Relaxed structures: Co4NiCu

The amount of Fe in Co4NiCu was varied, by putting it in place of one Co atom (site 4 of 8) in cells of 36 and 12 atoms. In each cell the atoms and the lattice relaxed.

Co4NiCu (P3m1), spin-polarized, relaxed in r2SCAN:
{"group": "P3m1", "cell": {"a": 2.473, "c": 24.392}, "sites": [["Co", "1b", "1/3", "2/3", 0.0399], ["Co", "1b", "1/3", "2/3", 0.5472], ["Co", "1b", "1/3", "2/3", 0.712], ["Co", "1c", "2/3", "1/3", 0.1222], ["Co", "1c", "2/3", "1/3", 0.2873], ["Co", "1c", "2/3", "1/3", 0.627], ["Co", "1c", "2/3", "1/3", 0.7923], ["Co", "1c", "2/3", "1/3", 0.9583], ["Cu", "1b", "1/3", "2/3", 0.3738], ["Cu", "1c", "2/3", "1/3", 0.4604], ["Ni", "1b", "1/3", "2/3", 0.2043], ["Ni", "1b", "1/3", "2/3", 0.8754]]}

Co4NiCu (P3m1), spin-polarized, relaxed in PBEsol:
{"group": "P3m1", "cell": {"a": 2.461, "c": 24.123}, "sites": [["Co", "1b", "1/3", "2/3", 0.04], ["Co", "1b", "1/3", "2/3", 0.5473], ["Co", "1b", "1/3", "2/3", 0.7112], ["Co", "1c", "2/3", "1/3", 0.1222], ["Co", "1c", "2/3", "1/3", 0.2869], ["Co", "1c", "2/3", "1/3", 0.6277], ["Co", "1c", "2/3", "1/3", 0.7923], ["Co", "1c", "2/3", "1/3", 0.9582], ["Cu", "1b", "1/3", "2/3", 0.3733], ["Cu", "1c", "2/3", "1/3", 0.4606], ["Ni", "1b", "1/3", "2/3", 0.2049], ["Ni", "1b", "1/3", "2/3", 0.8753]]}

Co4NiCu (P3m1), spin-polarized, relaxed in r2SCAN+rVV10:
{"group": "P3m1", "cell": {"a": 2.465, "c": 24.298}, "sites": [["Co", "1b", "1/3", "2/3", 0.0399], ["Co", "1b", "1/3", "2/3", 0.547], ["Co", "1b", "1/3", "2/3", 0.7119], ["Co", "1c", "2/3", "1/3", 0.1223], ["Co", "1c", "2/3", "1/3", 0.2874], ["Co", "1c", "2/3", "1/3", 0.6269], ["Co", "1c", "2/3", "1/3", 0.7923], ["Co", "1c", "2/3", "1/3", 0.9582], ["Cu", "1b", "1/3", "2/3", 0.3738], ["Cu", "1c", "2/3", "1/3", 0.4603], ["Ni", "1b", "1/3", "2/3", 0.2045], ["Ni", "1b", "1/3", "2/3", 0.8753]]}

Co4NiCu (P3m1), spin-polarized, relaxed in HSE06 (doubtful: the run may have ended in a false, metastable or unconverged electronic or spin state):
{"group": "P3m1", "cell": {"a": 2.563, "c": 24.856}, "sites": [["Co", "1b", "1/3", "2/3", 0.0398], ["Co", "1b", "1/3", "2/3", 0.5476], ["Co", "1b", "1/3", "2/3", 0.7123], ["Co", "1c", "2/3", "1/3", 0.1224], ["Co", "1c", "2/3", "1/3", 0.2888], ["Co", "1c", "2/3", "1/3", 0.6265], ["Co", "1c", "2/3", "1/3", 0.7919], ["Co", "1c", "2/3", "1/3", 0.957], ["Cu", "1b", "1/3", "2/3", 0.3746], ["Cu", "1c", "2/3", "1/3", 0.4603], ["Ni", "1b", "1/3", "2/3", 0.2039], ["Ni", "1b", "1/3", "2/3", 0.8749]]}

Co4NiCu (P3m1), spin-polarized, relaxed in HISS (doubtful: the run may have ended in a false, metastable or unconverged electronic or spin state):
{"group": "P3m1", "cell": {"a": 2.591, "c": 25.329}, "sites": [["Co", "1b", "1/3", "2/3", 0.0341], ["Co", "1b", "1/3", "2/3", 0.5483], ["Co", "1b", "1/3", "2/3", 0.7124], ["Co", "1c", "2/3", "1/3", 0.1192], ["Co", "1c", "2/3", "1/3", 0.2913], ["Co", "1c", "2/3", "1/3", 0.6296], ["Co", "1c", "2/3", "1/3", 0.7907], ["Co", "1c", "2/3", "1/3", 0.9534], ["Cu", "1b", "1/3", "2/3", 0.3778], ["Cu", "1c", "2/3", "1/3", 0.4618], ["Ni", "1b", "1/3", "2/3", 0.2092], ["Ni", "1b", "1/3", "2/3", 0.8723]]}

Fe substituting for Co (site 4 of 8) in Co4NiCu (P3m1), 4.17% Fe, spin-polarized, relaxed in r2SCAN:
{"group": "P31m", "cell": {"a": 4.29, "c": 24.395}, "sites": [["Co", "1a", 0, 0, 0.0398], ["Co", "1a", 0, 0, 0.7119], ["Co", "2b", "1/3", "2/3", 0.0398], ["Co", "2b", "1/3", "2/3", 0.547], ["Co", "2b", "1/3", "2/3", 0.7126], ["Co", "3c", 0, 0.333, 0.7926], ["Co", "3c", 0, 0.333, 0.287], ["Co", "3c", 0, 0.3333, 0.1221], ["Co", "3c", 0, 0.3334, 0.9583], ["Co", "3c", 0, 0.3365, 0.6282], ["Cu", "1a", 0, 0, 0.3734], ["Cu", "2b", "1/3", "2/3", 0.3732], ["Cu", "3c", 0, 0.3348, 0.4597], ["Fe", "1a", 0, 0, 0.5468], ["Ni", "1a", 0, 0, 0.2042], ["Ni", "1a", 0, 0, 0.8756], ["Ni", "2b", "1/3", "2/3", 0.2042], ["Ni", "2b", "1/3", "2/3", 0.8755]]}

Fe substituting for Co (site 4 of 8) in Co4NiCu (P3m1), 4.17% Fe, spin-polarized, relaxed in PBEsol:
{"group": "P31m", "cell": {"a": 4.265, "c": 24.129}, "sites": [["Co", "1a", 0, 0, 0.0401], ["Co", "1a", 0, 0, 0.711], ["Co", "2b", "1/3", "2/3", 0.0401], ["Co", "2b", "1/3", "2/3", 0.5471], ["Co", "2b", "1/3", "2/3", 0.7118], ["Co", "3c", 0, 0.3329, 0.7925], ["Co", "3c", 0, 0.333, 0.2867], ["Co", "3c", 0, 0.3333, 0.1221], ["Co", "3c", 0, 0.3334, 0.9583], ["Co", "3c", 0, 0.3354, 0.6282], ["Cu", "1a", 0, 0, 0.3732], ["Cu", "2b", "1/3", "2/3", 0.373], ["Cu", "3c", 0, 0.3345, 0.4601], ["Fe", "1a", 0, 0, 0.5468], ["Ni", "1a", 0, 0, 0.2048], ["Ni", "1a", 0, 0, 0.8755], ["Ni", "2b", "1/3", "2/3", 0.2048], ["Ni", "2b", "1/3", "2/3", 0.8755]]}

Fe substituting for Co (site 4 of 8) in Co4NiCu (P3m1), 4.17% Fe, spin-polarized, relaxed in r2SCAN+rVV10:
{"group": "P31m", "cell": {"a": 4.275, "c": 24.303}, "sites": [["Co", "1a", 0, 0, 0.0399], ["Co", "1a", 0, 0, 0.7117], ["Co", "2b", "1/3", "2/3", 0.0399], ["Co", "2b", "1/3", "2/3", 0.5469], ["Co", "2b", "1/3", "2/3", 0.7124], ["Co", "3c", 0, 0.333, 0.7926], ["Co", "3c", 0, 0.333, 0.2871], ["Co", "3c", 0, 0.3333, 0.1222], ["Co", "3c", 0, 0.3334, 0.9583], ["Co", "3c", 0, 0.3363, 0.6281], ["Cu", "1a", 0, 0, 0.3735], ["Cu", "2b", "1/3", "2/3", 0.3733], ["Cu", "3c", 0, 0.3349, 0.4597], ["Fe", "1a", 0, 0, 0.5465], ["Ni", "1a", 0, 0, 0.2044], ["Ni", "1a", 0, 0, 0.8756], ["Ni", "2b", "1/3", "2/3", 0.2044], ["Ni", "2b", "1/3", "2/3", 0.8755]]}

Fe substituting for Co (site 4 of 8) in Co4NiCu (P3m1), 12.5% Fe, spin-polarized, relaxed in r2SCAN:
12
Lattice="2.4768 0 0 -1.2384 2.1449 0 0 0 24.5687" pbc="T T T"
Co 0 1.43 0.987
Co 1.238 0.715 2.986
Ni 0 1.43 4.994
Co 1.238 0.715 7.014
Cu 0 1.43 9.121
Cu 1.238 0.715 11.239
Fe 0 1.43 13.394
Co 1.238 0.715 15.528
Co 0 1.43 17.519
Co 1.238 0.715 19.532
Ni 0 1.43 21.541
Co 1.238 0.715 23.558

Fe substituting for Co (site 4 of 8) in Co4NiCu (P3m1), 12.5% Fe, spin-polarized, relaxed in PBEsol:
12
Lattice="2.4616 0 0 -1.2308 2.1318 0 0 0 24.2022" pbc="T T T"
Co 0 1.421 0.969
Co 1.231 0.711 2.951
Ni 0 1.421 4.945
Co 1.231 0.711 6.923
Cu 0 1.421 9.005
Cu 1.231 0.711 11.114
Fe 0 1.421 13.222
Co 1.231 0.711 15.249
Co 0 1.421 17.236
Co 1.231 0.711 19.199
Ni 0 1.421 21.201
Co 1.231 0.711 23.198

Fe substituting for Co (site 4 of 8) in Co4NiCu (P3m1), 12.5% Fe, spin-polarized, relaxed in r2SCAN+rVV10:
12
Lattice="2.469 0 0 -1.2345 2.1382 0 0 0 24.4649" pbc="T T T"
Co 0 1.425 0.985
Co 1.235 0.713 2.977
Ni 0 1.425 4.976
Co 1.235 0.713 6.987
Cu 0 1.425 9.084
Cu 1.235 0.713 11.19
Fe 0 1.425 13.333
Co 1.235 0.713 15.458
Co 0 1.425 17.443
Co 1.235 0.713 19.449
Ni 0 1.425 21.449
Co 1.235 0.713 23.458

Fe substituting for Co (site 4 of 8) in Co4NiCu (P3m1), 12.5% Fe, spin-polarized, relaxed in HSE06 (doubtful: the run may have ended in a false, metastable or unconverged electronic or spin state):
12
Lattice="2.51 0 0 -1.255 2.1737 0 0 0 25.4583" pbc="T T T"
Co 0 1.449 1.042
Co 1.255 0.725 3.101
Ni 0 1.449 5.179
Co 1.255 0.725 7.306
Cu 0 1.449 9.459
Cu 1.255 0.725 11.619
Fe 0 1.449 13.815
Co 1.255 0.725 16.025
Co 0 1.449 18.099
Co 1.255 0.725 20.276
Ni 0 1.449 22.384
Co 1.255 0.725 24.446
